Cs2MnCo2O4 (Cc)

The starting structure is that of Rb2Mn3O4 (C2/c), with the Mn on one of its sites replaced by Co, and Rb replaced by Cs.

Method
VASP relaxed the atoms and the lattice in PBE+U, with PBE PAW potentials (O, Mn_pv, Co, Cs_sv), a 520 eV cutoff, Gaussian smearing of 0.05 eV, U = 3.9 eV on Mn d, U = 3.32 eV on Co d and 4×4×4 k-points along the computed cell's own vectors. r2SCAN was run once at that geometry, with no U, from the same starting spins. The spins are collinear and spin–orbit coupling is left out, so no moment has an orbital part. An atom's moment is the part within a sphere round it, so the atoms' moments needn't add up to the cell's. In a test, such moments on V to Ni lay typically 0.2 to 0.4 μB from measured ordered moments. In a test, a search of spin orders like the one below ended with antiparallel spins for three in four known antiferromagnets, and with parallel ones for seven in eight ferromagnets.

Computing times, on virtual CPUs of a shared Intel Xeon server
Method | k-points | Work | Runs | Total CPU time
PBE+U (VASP) | 4×4×4 | 1 cell of 18 atoms, relaxed | 9 | 6.4 h
r2SCAN (VASP) | 4×4×4 | 1 cell of 18 atoms, fixed geometry | 1 | 2 h
A total includes any relaxation, mostly from another method's geometry, and further runs for band edges, spin states, other properties or references, whose cells and meshes can differ.

The relaxed crystal lies within 0.1 Å of the higher symmetry C2/c. In a test of crystals so near a higher symmetry, about one in twenty had stopped over 1 meV per atom short of its minimum. The PBE+U formation energy is against the pure elements, each relaxed by the same method but with no U on Mn or Co. It includes the fitted corrections of Wang et al. (2021) that the Materials Project uses: −0.687 eV for each O, −1.668 eV for each Mn and −1.638 eV for each Co. In a test on known compounds, such values lay typically 0.05 eV per atom from measured enthalpies, and over 0.18 in one case of ten. It doesn't show whether the crystal is stable against other compounds.

Structure
The crystal is monoclinic (Cc). Its 18-atom cell in fractional coordinates:
a, b, c = 8.692, 8.692, 6.027 Å; α, β, γ = 100.46°, 100.46°, 45.47°
O 0.2132 0.931 0.0456
O 0.0676 0.7883 0.454
O 0.7883 0.0676 0.954
O 0.931 0.2132 0.5456
O 0.1252 0.3554 0.3028
O 0.6446 0.875 0.196
O 0.875 0.6446 0.696
O 0.3554 0.1252 0.8028
Mn 0.9802 0.02 0.2523
Mn 0.02 0.9802 0.7523
Co 0.3136 0.0828 0.0951
Co 0.917 0.6865 0.4041
Co 0.6865 0.917 0.9041
Co 0.0828 0.3136 0.5951
Cs 0.7565 0.4755 0.001
Cs 0.5245 0.2433 0.4992
Cs 0.2433 0.5245 0.9992
Cs 0.4755 0.7565 0.501

Spin moments in μB, in the same order of atoms:
PBE+U: 0.05 −0.04 0.04 −0.05 −0.05 0.05 −0.05 0.05 4.52 −4.52 2.61 −2.61 2.61 −2.61 0.00 0.00 0.00 0.00
r2SCAN: 0.07 −0.06 0.06 −0.07 −0.07 0.06 −0.06 0.07 4.38 −4.38 2.52 −2.52 2.52 −2.52 0.00 0.00 0.00 0.00

Results
Net spin moment of the 18-atom cell: PBE+U gives 0.00 μB, r2SCAN gives 0.00 μB
Formation energy: PBE+U gives −1.458 eV/atom
Volume: PBE+U gives 17.68 Å³ per atom

In PBE+U the state given has antiparallel spins that cancel, and a gap at the computed k-points. Its spins started with sizes of 5 μB on Mn and 4 μB on Co. The crystal was first relaxed from a start with parallel spins, and two other patterns of signs were then tried at that geometry. The lower lay 52 meV per atom of Co or Mn below the first state, so it was relaxed in its turn and is the one given. The first had parallel spins, with a net moment of 22.00 μB for this cell. An order that wasn't tried may lie lower. The relaxation kept the symmetry of the atoms and their starting spins. Any distortions of under 0.02 Å were then averaged out. The crystal started in the space group C2/c and ended in Cc. That change may belong to this one state at 0 K, and need not be seen in a sample.